Relaxed structures: Ir5Rh2Co7

The amount of Pt in Ir5Rh2Co7 was varied, by putting it in place of one Co atom (site 6 of 7) in cells of 42 and 14 atoms. In each cell the atoms and the lattice relaxed.

Ir5Rh2Co7 (P3m1), spin-polarized, relaxed in PBEsol (VASP):
{"group": "P3m1", "cell": {"a": 2.639, "c": 28.928}, "sites": [["Co", "1a", 0, 0, 0.3956], ["Co", "1a", 0, 0, 0.8117], ["Co", "1c", "2/3", "1/3", 0.1869], ["Co", "1c", "2/3", "1/3", 0.3304], ["Co", "1c", "2/3", "1/3", 0.461], ["Co", "1c", "2/3", "1/3", 0.6044], ["Co", "1c", "2/3", "1/3", 0.7471], ["Ir", "1a", 0, 0, 0.1161], ["Ir", "1a", 0, 0, 0.2584], ["Ir", "1a", 0, 0, 0.5329], ["Ir", "1a", 0, 0, 0.9601], ["Ir", "1c", "2/3", "1/3", 0.0377], ["Rh", "1a", 0, 0, 0.6753], ["Rh", "1c", "2/3", "1/3", 0.8826]]}

Pt substituting for Co (site 6 of 7) in Ir5Rh2Co7 (P3m1), 4.76% Pt, spin-polarized, relaxed in r2SCAN (VASP):
{"group": "P31m", "cell": {"a": 4.62, "c": 29.309}, "sites": [["Co", "1a", 0, 0, 0.3954], ["Co", "2b", "1/3", "2/3", 0.3952], ["Co", "2b", "1/3", "2/3", 0.8115], ["Co", "3c", 0, 0.6526, 0.7448], ["Co", "3c", 0, 0.6657, 0.4597], ["Co", "3c", 0, 0.6662, 0.1876], ["Co", "3c", 0, 0.6669, 0.3309], ["Co", "3c", 0, 0.669, 0.6029], ["Ir", "1a", 0, 0, 0.1167], ["Ir", "1a", 0, 0, 0.2585], ["Ir", "1a", 0, 0, 0.5316], ["Ir", "1a", 0, 0, 0.9625], ["Ir", "2b", "1/3", "2/3", 0.1168], ["Ir", "2b", "1/3", "2/3", 0.2586], ["Ir", "2b", "1/3", "2/3", 0.5321], ["Ir", "2b", "1/3", "2/3", 0.9621], ["Ir", "3c", 0, 0.6665, 0.0389], ["Pt", "1a", 0, 0, 0.8112], ["Rh", "1a", 0, 0, 0.6741], ["Rh", "2b", "1/3", "2/3", 0.6734], ["Rh", "3c", 0, 0.663, 0.8854]]}

Pt substituting for Co (site 6 of 7) in Ir5Rh2Co7 (P3m1), 4.76% Pt, spin-polarized, relaxed in PBEsol (VASP):
{"group": "P31m", "cell": {"a": 4.579, "c": 29.024}, "sites": [["Co", "1a", 0, 0, 0.3952], ["Co", "2b", "1/3", "2/3", 0.3952], ["Co", "2b", "1/3", "2/3", 0.8116], ["Co", "3c", 0, 0.6533, 0.7444], ["Co", "3c", 0, 0.6663, 0.1877], ["Co", "3c", 0, 0.6664, 0.4603], ["Co", "3c", 0, 0.6668, 0.3302], ["Co", "3c", 0, 0.668, 0.6026], ["Ir", "1a", 0, 0, 0.1175], ["Ir", "1a", 0, 0, 0.2586], ["Ir", "1a", 0, 0, 0.5316], ["Ir", "1a", 0, 0, 0.9625], ["Ir", "2b", "1/3", "2/3", 0.1174], ["Ir", "2b", "1/3", "2/3", 0.2587], ["Ir", "2b", "1/3", "2/3", 0.5318], ["Ir", "2b", "1/3", "2/3", 0.9621], ["Ir", "3c", 0, 0.6666, 0.0395], ["Pt", "1a", 0, 0, 0.8108], ["Rh", "1a", 0, 0, 0.6737], ["Rh", "2b", "1/3", "2/3", 0.673], ["Rh", "3c", 0, 0.6635, 0.8855]]}

Pt substituting for Co (site 6 of 7) in Ir5Rh2Co7 (P3m1), 14.3% Pt, spin-polarized, relaxed in r2SCAN (VASP):
14
Lattice="2.6772 0 0 -1.3386 2.3186 0 0 0 29.5769" pbc="T T T"
Ir 1.339 0.773 1.246
Ir 0 0 3.524
Co 1.339 0.773 5.593
Ir 0 0 7.672
Co 1.339 0.773 9.789
Co 0 0 11.666
Co 1.339 0.773 13.551
Ir 0 0 15.66
Co 1.339 0.773 17.733
Rh 0 0 19.813
Co 1.339 0.773 21.863
Pt 0 0 23.982
Rh 1.339 0.773 26.364
Ir 0 0 28.581

Pt substituting for Co (site 6 of 7) in Ir5Rh2Co7 (P3m1), 14.3% Pt, spin-polarized, relaxed in PBEsol (VASP):
14
Lattice="2.6546 0 0 -1.3273 2.2989 0 0 0 29.2998" pbc="T T T"
Ir 1.327 0.766 1.255
Ir 0 0 3.508
Co 1.327 0.766 5.544
Ir 0 0 7.604
Co 1.327 0.766 9.675
Co 0 0 11.555
Co 1.327 0.766 13.44
Ir 0 0 15.506
Co 1.327 0.766 17.565
Rh 0 0 19.613
Co 1.327 0.766 21.652
Pt 0 0 23.761
Rh 1.327 0.766 26.109
Ir 0 0 28.312
